Relaxed structures: GaAlP2

In GaAlP2, one Al atom in 8 was replaced by Zn or In. All runs used one cell of 32 atoms, in which the atoms and the lattice relaxed.

Zn substituting for Al in GaAlP2 (P-4m2), 1 in 8, relaxed in PBE (VASP):
{"group": "I-42m", "cell": {"a": 11.005, "c": 11.003}, "sites": [["Al", "2b", 0, 0, 0.5], ["Al", "4c", 0, 0.5, 0], ["Al", "8i", 0.2494, 0.2494, 0.9986], ["Ga", "16j", 0.0017, 0.2493, 0.7507], ["P", "8i", 0.1247, 0.1247, 0.3749], ["P", "8i", 0.1247, 0.1247, 0.8758], ["P", "16j", 0.1246, 0.3744, 0.1242], ["Zn", "2a", 0, 0, 0]]}

In substituting for Al in GaAlP2 (P-4m2), 1 in 8, relaxed in PBE (VASP):
{"group": "I-42m", "cell": {"a": 11.066, "c": 11.065}, "sites": [["Al", "2b", 0, 0, 0.5], ["Al", "4c", 0, 0.5, 0], ["Al", "8i", 0.248, 0.248, 0.4997], ["Ga", "16j", 0.0004, 0.252, 0.7478], ["In", "2a", 0, 0, 0], ["P", "8i", 0.124, 0.124, 0.3753], ["P", "8i", 0.1323, 0.1323, 0.8681], ["P", "16j", 0.1238, 0.3745, 0.1232]]}
